Relaxed structures: SnCd3SSe3

In SnCd3SSe3, a fraction x of the S atoms was replaced by Te. Every composition used one cell of 16 atoms with 2 of these sites, and the atoms and the lattice relaxed.

SnCd3SSe3 (Fmm2), relaxed in r2SCAN (VASP):
{"group": "Fmm2", "cell": {"a": 8.119, "b": 8.128, "c": 11.314}, "sites": [["Cd", "4a", 0, 0, 0.0069], ["Cd", "8b", 0.25, 0.25, 0.2489], ["S", "4a", 0, 0, 0.2452], ["Se", "4a", 0, 0, 0.7585], ["Se", "8b", 0.25, 0.25, 0.4997], ["Sn", "4a", 0, 0, 0.4921]]}

SnCd3SSe3 (Fmm2), relaxed in PBEsol (VASP):
{"group": "Fmm2", "cell": {"a": 8.023, "b": 8.031, "c": 11.22}, "sites": [["Cd", "4a", 0, 0, 0.0072], ["Cd", "8b", 0.25, 0.25, 0.249], ["S", "4a", 0, 0, 0.2463], ["Se", "4a", 0, 0, 0.7568], ["Se", "8b", 0.25, 0.25, 0.4996], ["Sn", "4a", 0, 0, 0.4924]]}

SnCd3SSe3 (Fmm2), relaxed in BEEF-vdW (VASP):
{"group": "Fmm2", "cell": {"a": 8.269, "b": 8.278, "c": 11.505}, "sites": [["Cd", "4a", 0, 0, 0.0071], ["Cd", "8b", 0.25, 0.25, 0.2488], ["S", "4a", 0, 0, 0.2454], ["Se", "4a", 0, 0, 0.7591], ["Se", "8b", 0.25, 0.25, 0], ["Sn", "4a", 0, 0, 0.4907]]}

Sn2Cd6TeSSe6 (Amm2), relaxed in PBEsol (VASP):
{"group": "Amm2", "cell": {"a": 8.115, "b": 8.094, "c": 11.442}, "sites": [["Cd", "2a", 0, 0, 0.9928], ["Cd", "2b", 0.5, 0, 0.5041], ["Cd", "8f", 0.2621, 0.2414, 0.7505], ["S", "2b", 0.5, 0, 0.7439], ["Se", "2a", 0, 0, 0.7562], ["Se", "2b", 0.5, 0, 0.253], ["Se", "8f", 0.2535, 0.2476, 0.4997], ["Sn", "2a", 0, 0, 0.5052], ["Sn", "2b", 0.5, 0, 0.0012], ["Te", "2a", 0, 0, 0.2427]]}

Sn2Cd6TeSSe6 (Amm2), relaxed in BEEF-vdW (VASP):
{"group": "Amm2", "cell": {"a": 8.36, "b": 8.337, "c": 11.765}, "sites": [["Cd", "2a", 0, 0, 0.9925], ["Cd", "2b", 0.5, 0, 0.5057], ["Cd", "8f", 0.2623, 0.2412, 0.7511], ["S", "2b", 0.5, 0, 0.7411], ["Se", "2a", 0, 0, 0.7573], ["Se", "2b", 0.5, 0, 0.2522], ["Se", "8f", 0.2543, 0.247, 0.4992], ["Sn", "2a", 0, 0, 0.5048], ["Sn", "2b", 0.5, 0, 0.0039], ["Te", "2a", 0, 0, 0.241]]}

SnCd3TeSe3 (Fmm2), relaxed in r2SCAN (VASP):
{"group": "Fmm2", "cell": {"a": 8.305, "b": 8.312, "c": 11.718}, "sites": [["Cd", "4a", 0, 0, 0.9895], ["Cd", "8b", 0.25, 0.25, 0.2549], ["Se", "4a", 0, 0, 0.7537], ["Se", "8b", 0.25, 0.25, 0.4997], ["Sn", "4a", 0, 0, 0.5089], ["Te", "4a", 0, 0, 0.2388]]}

SnCd3TeSe3 (Fmm2), relaxed in PBEsol (VASP):
{"group": "Fmm2", "cell": {"a": 8.206, "b": 8.215, "c": 11.595}, "sites": [["Cd", "4a", 0, 0, 0.9896], ["Cd", "8b", 0.25, 0.25, 0.2543], ["Se", "4a", 0, 0, 0.7533], ["Se", "8b", 0.25, 0.25, 0.0002], ["Sn", "4a", 0, 0, 0.5082], ["Te", "4a", 0, 0, 0.24]]}

SnCd3TeSe3 (Fmm2), relaxed in BEEF-vdW (VASP):
{"group": "Fmm2", "cell": {"a": 8.454, "b": 8.462, "c": 11.945}, "sites": [["Cd", "4a", 0, 0, 0.9893], ["Cd", "8b", 0.25, 0.25, 0.2564], ["Se", "4a", 0, 0, 0.7532], ["Se", "8b", 0.25, 0.25, 0.499], ["Sn", "4a", 0, 0, 0.509], ["Te", "4a", 0, 0, 0.2376]]}
